Relaxed structures: CaGeO3

In CaGeO3, one O atom in 18 (site 8 of 9) was replaced by S or Se. All runs used one cell of 30 atoms, in which the atoms and the lattice relaxed.

CaGeO3 (P-1), relaxed in HISS:
{"group": "P-1", "cell": {"a": 7.29, "b": 7.526, "c": 8.117, "alpha": 103.47, "beta": 94.87, "gamma": 90.11}, "sites": [["Ca", "2i", 0.03, 0.2528, 0.0106], ["Ca", "2i", 0.2579, 0.927, 0.707], ["Ca", "2i", 0.2607, 0.427, 0.7095], ["Ge", "2i", 0.2241, 0.5547, 0.3214], ["Ge", "2i", 0.2263, 0.107, 0.3184], ["Ge", "2i", 0.4467, 0.7745, 0.0962], ["O", "2i", 0.0278, 0.5733, 0.1936], ["O", "2i", 0.0295, 0.0247, 0.1902], ["O", "2i", 0.2287, 0.6366, 0.5357], ["O", "2i", 0.2316, 0.1278, 0.5309], ["O", "2i", 0.2573, 0.3197, 0.272], ["O", "2i", 0.2903, 0.7273, 0.9218], ["O", "2i", 0.3184, 0.2283, 0.9038], ["O", "2i", 0.4172, 0.6286, 0.2363], ["O", "2i", 0.4193, 0.9948, 0.2281]]}

S substituting for O (site 8 of 9) in CaGeO3 (P-1), 1 in 18, relaxed in HSE06:
30
Lattice="7.4316 0.0341 -0.0517 0.0203 7.6415 -0.0594 -0.703 -1.9767 7.876" pbc="T T T"
Ca 0.245 1.882 0.018
O 5.269 1.938 0.492
O 5.017 5.709 0.679
Ge 3.302 5.894 0.695
O -0.025 3.937 1.423
O 0.174 -0.22 1.453
O 3.071 -0.16 1.563
O 1.629 1.972 2.091
Ca 5.346 3.745 2.175
Ca 5.432 -0.024 2.252
Ge 1.542 0.238 2.427
Ge 1.114 3.548 2.663
S 2.859 4.829 2.656
O 5.428 1.847 3.55
O 5.589 5.749 3.563
O 1.438 -0.038 4.107
O 0.739 3.618 4.341
Ge 5.366 5.457 5.229
Ge 5.321 2.065 5.25
Ca 1.426 5.695 5.379
Ca 1.428 1.803 5.592
O 5.049 3.764 5.638
O 3.825 1.334 5.904
O 3.844 6.138 5.887
O 6.659 1.645 6.273
O 6.71 5.842 6.263
O 1.794 -0.071 7.015
Ge 3.531 -0.078 6.987
O 1.545 3.673 7.24
Ca 6.566 3.752 7.669

S substituting for O (site 8 of 9) in CaGeO3 (P-1), 1 in 18, relaxed in PBEsol:
30
Lattice="7.3816 0.0217 -0.0319 0.0075 7.6063 -0.0477 -0.6745 -1.9549 7.825" pbc="T T T"
Ca 0.249 1.874 0.04
O 5.244 1.909 0.532
O 5.001 5.656 0.69
Ge 3.275 5.865 0.692
O 0.182 -0.216 1.423
O -0.047 3.921 1.403
O 3.094 -0.124 1.53
O 1.664 1.988 2.082
Ca 5.413 -0.028 2.233
Ca 5.282 3.721 2.169
Ge 1.551 0.24 2.42
Ge 1.082 3.551 2.675
S 2.821 4.858 2.697
O 5.425 1.832 3.515
O 5.552 5.714 3.532
O 1.435 -0.033 4.11
O 0.685 3.612 4.362
Ge 5.321 2.04 5.227
Ge 5.336 5.427 5.211
Ca 1.418 5.67 5.372
Ca 1.447 1.8 5.564
O 5.005 3.734 5.649
O 3.802 1.319 5.869
O 3.787 6.077 5.877
O 6.655 1.625 6.273
O 6.675 5.823 6.266
O 1.77 -0.068 6.989
Ge 3.518 -0.091 6.975
O 1.539 3.667 7.176
Ca 6.537 3.731 7.629

S substituting for O (site 8 of 9) in CaGeO3 (P-1), 1 in 18, relaxed in r2SCAN:
30
Lattice="7.4034 0.0312 -0.0245 0.0172 7.6272 -0.0497 -0.6712 -1.9632 7.8297" pbc="T T T"
Ca 0.25 1.878 0.035
O 5.251 1.926 0.53
O 5.014 5.687 0.683
Ge 3.297 5.886 0.693
O 0.191 -0.217 1.435
O -0.023 3.93 1.406
O 3.082 -0.142 1.541
O 1.651 1.98 2.111
Ca 5.421 -0.016 2.239
Ca 5.321 3.741 2.191
Ge 1.553 0.24 2.423
Ge 1.096 3.552 2.671
S 2.839 4.84 2.674
O 5.438 1.838 3.54
O 5.587 5.75 3.554
O 1.453 -0.043 4.104
O 0.69 3.62 4.345
Ge 5.331 2.06 5.242
Ge 5.364 5.452 5.222
Ca 1.446 5.674 5.378
Ca 1.455 1.804 5.563
O 5.029 3.758 5.618
O 3.829 1.332 5.891
O 3.834 6.12 5.889
O 6.665 1.647 6.275
O 6.701 5.835 6.271
O 1.797 -0.063 7.005
Ge 3.536 -0.078 6.981
O 1.573 3.686 7.184
Ca 6.57 3.75 7.639

S substituting for O (site 8 of 9) in CaGeO3 (P-1), 1 in 18, relaxed in HISS:
30
Lattice="7.4036 0.0345 -0.0395 0.0208 7.6092 -0.0524 -0.688 -1.9617 7.8205" pbc="T T T"
Ca 0.243 1.873 0.022
O 5.242 1.929 0.501
O 4.998 5.687 0.672
Ge 3.296 5.872 0.695
O 0.191 -0.22 1.447
O -0.012 3.923 1.414
O 3.057 -0.164 1.552
O 1.616 1.963 2.109
Ca 5.414 -0.014 2.23
Ca 5.335 3.734 2.175
Ge 1.547 0.238 2.415
Ge 1.116 3.541 2.648
S 2.852 4.804 2.633
O 5.417 1.838 3.541
O 5.561 5.736 3.553
O 1.456 -0.047 4.082
O 0.731 3.614 4.31
Ge 5.305 2.062 5.227
Ge 5.346 5.44 5.206
Ca 1.431 5.663 5.367
Ca 1.43 1.8 5.557
O 5.038 3.753 5.586
O 3.828 1.328 5.881
O 3.844 6.123 5.872
O 6.637 1.647 6.24
O 6.68 5.822 6.234
O 1.8 -0.062 6.989
Ge 3.524 -0.072 6.951
O 1.564 3.673 7.192
Ca 6.556 3.745 7.626

Se substituting for O (site 8 of 9) in CaGeO3 (P-1), 1 in 18, relaxed in HSE06:
30
Lattice="7.4807 0.0493 -0.0812 0.0359 7.6604 -0.0579 -0.7435 -1.9814 7.8783" pbc="T T T"
Ca 0.253 1.883 0.01
O 5.321 1.952 0.458
O 5.063 5.764 0.649
Ge 3.347 5.949 0.67
O -0.027 3.944 1.405
O 0.175 -0.248 1.453
O 3.08 -0.131 1.553
O 1.576 1.962 2.08
Ca 5.412 3.74 2.126
Ca 5.479 -0.012 2.224
Ge 1.54 0.228 2.425
Ge 1.074 3.534 2.676
Se 2.913 4.859 2.765
O 5.445 1.859 3.525
O 5.633 5.779 3.539
O 1.426 -0.028 4.109
O 0.653 3.599 4.345
Ge 5.338 2.084 5.225
Ge 5.396 5.481 5.204
Ca 1.402 5.717 5.394
Ca 1.405 1.808 5.592
O 5.085 3.787 5.621
O 3.837 1.356 5.881
O 3.873 6.167 5.861
O 6.679 1.655 6.244
O 6.74 5.872 6.239
O 1.802 -0.065 7
Ge 3.541 -0.065 6.952
O 1.544 3.715 7.222
Ca 6.591 3.777 7.639

Se substituting for O (site 8 of 9) in CaGeO3 (P-1), 1 in 18, relaxed in PBEsol:
30
Lattice="7.4269 0.0377 -0.0683 0.024 7.6231 -0.0459 -0.7222 -1.9588 7.8303" pbc="T T T"
Ca 0.261 1.875 0.033
O 5.295 1.922 0.49
O 5.047 5.708 0.654
Ge 3.321 5.914 0.666
O 0.183 -0.242 1.423
O -0.044 3.927 1.385
O 3.102 -0.098 1.521
O 1.61 1.975 2.076
Ca 5.35 3.717 2.111
Ca 5.456 -0.014 2.198
Ge 1.549 0.227 2.42
Ge 1.047 3.538 2.689
Se 2.884 4.882 2.804
O 5.431 1.846 3.485
O 5.589 5.746 3.505
O 1.415 -0.025 4.114
O 0.6 3.597 4.366
Ge 5.325 2.062 5.196
Ge 5.354 5.452 5.183
Ca 1.387 5.69 5.393
Ca 1.415 1.806 5.564
O 5.028 3.758 5.627
O 3.8 1.345 5.844
O 3.803 6.107 5.847
O 6.662 1.637 6.239
O 6.693 5.852 6.238
Ge 3.517 -0.076 6.938
O 1.767 -0.06 6.978
O 1.529 3.707 7.16
Ca 6.553 3.755 7.596

Se substituting for O (site 8 of 9) in CaGeO3 (P-1), 1 in 18, relaxed in r2SCAN:
30
Lattice="7.4501 0.0464 -0.0563 0.0328 7.6457 -0.0482 -0.714 -1.9678 7.8348" pbc="T T T"
Ca 0.262 1.879 0.026
O 5.301 1.937 0.494
O 5.06 5.741 0.651
Ge 3.343 5.938 0.667
O 0.192 -0.244 1.435
O -0.021 3.937 1.388
O 3.092 -0.116 1.532
O 1.597 1.969 2.1
Ca 5.389 3.738 2.14
Ca 5.464 -0.002 2.209
Ge 1.55 0.229 2.422
Ge 1.057 3.538 2.685
Se 2.897 4.863 2.78
O 5.447 1.852 3.515
O 5.63 5.779 3.531
O 1.438 -0.031 4.108
O 0.604 3.602 4.35
Ge 5.342 2.08 5.216
Ge 5.389 5.477 5.197
Ca 1.418 5.699 5.394
Ca 1.43 1.812 5.566
O 5.06 3.782 5.604
O 3.834 1.356 5.871
O 3.857 6.15 5.861
O 6.679 1.657 6.245
O 6.725 5.866 6.247
Ge 3.542 -0.065 6.948
O 1.799 -0.057 6.995
O 1.568 3.726 7.168
Ca 6.59 3.774 7.61

Se substituting for O (site 8 of 9) in CaGeO3 (P-1), 1 in 18, relaxed in HISS:
30
Lattice="7.4521 0.0492 -0.0674 0.0359 7.6294 -0.0517 -0.7268 -1.9675 7.8222" pbc="T T T"
Ca 0.252 1.875 0.014
O 5.293 1.941 0.467
O 5.043 5.743 0.643
Ge 3.341 5.928 0.672
O 0.192 -0.247 1.447
O -0.016 3.93 1.396
O 3.067 -0.136 1.544
O 1.563 1.954 2.096
Ca 5.399 3.729 2.127
Ca 5.461 -0.003 2.205
Ge 1.544 0.23 2.413
Ge 1.074 3.527 2.661
Se 2.903 4.835 2.742
O 5.436 1.851 3.516
O 5.608 5.763 3.528
O 1.444 -0.034 4.084
O 0.647 3.594 4.315
Ge 5.324 2.081 5.202
Ge 5.378 5.462 5.181
Ca 1.409 5.686 5.379
Ca 1.409 1.806 5.559
O 5.075 3.776 5.57
O 3.875 6.152 5.843
O 3.84 1.35 5.858
O 6.657 1.657 6.212
O 6.711 5.852 6.209
Ge 3.535 -0.061 6.917
O 1.809 -0.057 6.973
O 1.563 3.713 7.175
Ca 6.581 3.768 7.597
